Relaxed structures: WMo3SeTe7

Sheets with different numbers of (001) layers were taken from layered WMo3SeTe7, stacked as in the bulk. Indices refer to the conventional cell of the ordered crystal (Pm). Each sheet stands free in vacuum, and its atoms and in-plane lattice relaxed.

WMo3SeTe7 (Pm), relaxed in PBE+D3(BJ) (GPAW):
{"group": "Pm", "cell": {"a": 6.237, "b": 3.436, "c": 13.263, "beta": 92.55}, "sites": [["Mo", "1a", 0.6647, 0, 0.4968], ["Mo", "1b", 0.3049, 0.5, 0.5116], ["Mo", "1b", 0.8277, 0.5, 0.986], ["Se", "1b", 0.4291, 0.5, 0.9001], ["Te", "1a", 0.0456, 0, 0.3948], ["Te", "1a", 0.4238, 0, 0.6612], ["Te", "1a", 0.6002, 0, 0.1066], ["Te", "1a", 0.9231, 0, 0.8375], ["Te", "1b", 0.1045, 0.5, 0.148], ["Te", "1b", 0.5485, 0.5, 0.3481], ["Te", "1b", 0.9244, 0.5, 0.6099], ["W", "1a", 0.2035, 0, 0.9994]]}

A sheet of WMo3SeTe7 (Pm), 1 layer, relaxed in PBE+D3(BJ) (GPAW):
12
Lattice="3.4219 0 0 0 6.2181 0 0 0 23.5924" pbc="T T F"
Te 1.711 0.612 6.467
Te 0 3.685 6.968
W 0 1.292 8.444
Mo 1.711 5.18 8.608
Se 1.711 2.759 9.763
Te 0 5.85 10.586
Te 0 2.827 12.97
Te 1.711 5.966 13.643
Mo 1.711 2.171 14.956
Mo 0 4.418 15.161
Te 0 0.631 16.549
Te 1.711 3.772 17.136

A sheet of WMo3SeTe7 (Pm), 2 layers, relaxed in PBE+D3(BJ) (GPAW):
24
Lattice="3.4283 0 0 0 6.2275 0 0 0 36.8304" pbc="T T F"
Te 1.714 0.639 6.451
Te 0 3.716 6.95
W 0 1.321 8.426
Mo 1.714 5.211 8.586
Se 1.714 2.789 9.739
Te 0 5.882 10.561
Te 0 2.853 12.918
Te 1.714 5.999 13.594
Mo 1.714 2.198 14.903
Mo 0 4.448 15.1
Te 0 0.652 16.457
Te 1.714 3.812 17.074
Te 1.714 1.175 19.749
Te 0 4.285 20.298
W 0 1.878 21.722
Mo 1.714 5.777 21.902
Se 1.714 3.343 23.042
Te 0 0.23 23.873
Te 0 3.435 26.239
Te 1.714 0.353 26.917
Mo 1.714 2.78 28.223
Mo 0 5.03 28.427
Te 0 1.237 29.811
Te 1.714 4.383 30.4
